Relaxed structures: CeO2

One point defect at a time was put into CeO2: O interstitial; Cu interstitial. The perfect cell has 24 atoms. Its lattice was held, and the atoms relaxed.

A neutral O interstitial in CeO2 (Fm-3m), 24-atom cell, relaxed in PBEsol (VASP):
{"group": "R3m", "cell": {"a": 7.634, "c": 18.698}, "sites": [["Ce", "3a", 0, 0, 0.5004], ["Ce", "3a", 0, 0, 0.9997], ["Ce", "9b", 0.0092, 0.5046, 0.5029], ["Ce", "9b", 0.1675, 0.3351, 0.3344], ["O", "3a", 0, 0, 0.131], ["O", "3a", 0, 0, 0.2075], ["O", "3a", 0, 0, 0.3752], ["O", "3a", 0, 0, 0.634], ["O", "3a", 0, 0, 0.8783], ["O", "9b", 0.0038, 0.5019, 0.6262], ["O", "9b", 0.1715, 0.3431, 0.7108], ["O", "9b", 0.1722, 0.3443, 0.4585], ["O", "9b", 0.1795, 0.3589, 0.21]]}

A neutral Cu interstitial in CeO2 (Fm-3m), 24-atom cell, spin-polarized, relaxed in PBEsol (VASP):
{"group": "Fm-3m", "cell": {"a": 10.795}, "sites": [["Ce", "8c", 0.25, 0.25, 0.25], ["Ce", "24e", 0, 0, 0.2441], ["Cu", "4b", 0, 0, 0.5], ["O", "32f", 0.1239, 0.1239, 0.3761], ["O", "32f", 0.1249, 0.1249, 0.1249]]}
